Relaxed structures: YSc5N6

In YSc5N6, every Sc atom was replaced by Al or Ga. Each began in the structure of YSc5N6, and the atoms and the lattice relaxed within its symmetry.

YAl5N6 (P-3m1), relaxed in r2SCAN (VASP):
{"group": "P-3m1", "cell": {"a": 2.964, "c": 14.568}, "sites": [["Al", "1b", 0, 0, 0.5], ["Al", "2d", "1/3", "2/3", 0.1817], ["Al", "2d", "1/3", "2/3", 0.659], ["N", "2c", 0, 0, 0.2616], ["N", "2d", "1/3", "2/3", 0.4205], ["N", "2d", "1/3", "2/3", 0.8949], ["Y", "1a", 0, 0, 0]]}

YAl5N6 (P-3m1), relaxed in PBEsol (VASP):
{"group": "P-3m1", "cell": {"a": 2.968, "c": 14.561}, "sites": [["Al", "1b", 0, 0, 0.5], ["Al", "2d", "1/3", "2/3", 0.1808], ["Al", "2d", "1/3", "2/3", 0.6595], ["N", "2c", 0, 0, 0.261], ["N", "2d", "1/3", "2/3", 0.4203], ["N", "2d", "1/3", "2/3", 0.8958], ["Y", "1a", 0, 0, 0]]}

YAl5N6 (P-3m1), relaxed in LDA (CP2K):
{"group": "P-3m1", "cell": {"a": 2.94, "c": 14.442}, "sites": [["Al", "1b", 0, 0, 0.5], ["Al", "2d", "1/3", "2/3", 0.1809], ["Al", "2d", "1/3", "2/3", 0.6594], ["N", "2c", 0, 0, 0.2613], ["N", "2d", "1/3", "2/3", 0.4204], ["N", "2d", "1/3", "2/3", 0.8953], ["Y", "1a", 0, 0, 0]]}

YGa5N6 (P-3m1), relaxed in PBEsol (VASP):
{"group": "P-3m1", "cell": {"a": 3.083, "c": 14.909}, "sites": [["Ga", "1b", 0, 0, 0.5], ["Ga", "2d", "1/3", "2/3", 0.1758], ["Ga", "2d", "1/3", "2/3", 0.6618], ["N", "2c", 0, 0, 0.2571], ["N", "2d", "1/3", "2/3", 0.4191], ["N", "2d", "1/3", "2/3", 0.9024], ["Y", "1a", 0, 0, 0]]}

YGa5N6 (P-3m1), relaxed in LDA (CP2K):
{"group": "P-3m1", "cell": {"a": 3.066, "c": 14.827}, "sites": [["Ga", "1b", 0, 0, 0.5], ["Ga", "2d", "1/3", "2/3", 0.1755], ["Ga", "2d", "1/3", "2/3", 0.6619], ["N", "2c", 0, 0, 0.2569], ["N", "2d", "1/3", "2/3", 0.419], ["N", "2d", "1/3", "2/3", 0.9027], ["Y", "1a", 0, 0, 0]]}

YGa5N6 (P-3m1), held on the lattice of YSc5N6, relaxed in r2SCAN (VASP):
{"group": "P-3m1", "cell": {"a": 3.236, "c": 15.859}, "sites": [["Ga", "1b", 0, 0, 0.5], ["Ga", "2d", "1/3", "2/3", 0.1745], ["Ga", "2d", "1/3", "2/3", 0.6625], ["N", "2c", 0, 0, 0.2557], ["N", "2d", "1/3", "2/3", 0.4187], ["N", "2d", "1/3", "2/3", 0.9045], ["Y", "1a", 0, 0, 0]]}

YGa5N6 (P-3m1), held on the lattice of YSc5N6, relaxed in PBEsol (VASP):
{"group": "P-3m1", "cell": {"a": 3.21, "c": 15.724}, "sites": [["Ga", "1b", 0, 0, 0.5], ["Ga", "2d", "1/3", "2/3", 0.1739], ["Ga", "2d", "1/3", "2/3", 0.6628], ["N", "2c", 0, 0, 0.2553], ["N", "2d", "1/3", "2/3", 0.4186], ["N", "2d", "1/3", "2/3", 0.905], ["Y", "1a", 0, 0, 0]]}

YGa5N6 (P-3m1), held on the lattice of YSc5N6, relaxed in LDA (CP2K):
{"group": "P-3m1", "cell": {"a": 3.18, "c": 15.585}, "sites": [["Ga", "1b", 0, 0, 0.5], ["Ga", "2d", "1/3", "2/3", 0.1736], ["Ga", "2d", "1/3", "2/3", 0.6629], ["N", "2c", 0, 0, 0.2551], ["N", "2d", "1/3", "2/3", 0.4185], ["N", "2d", "1/3", "2/3", 0.9051], ["Y", "1a", 0, 0, 0]]}
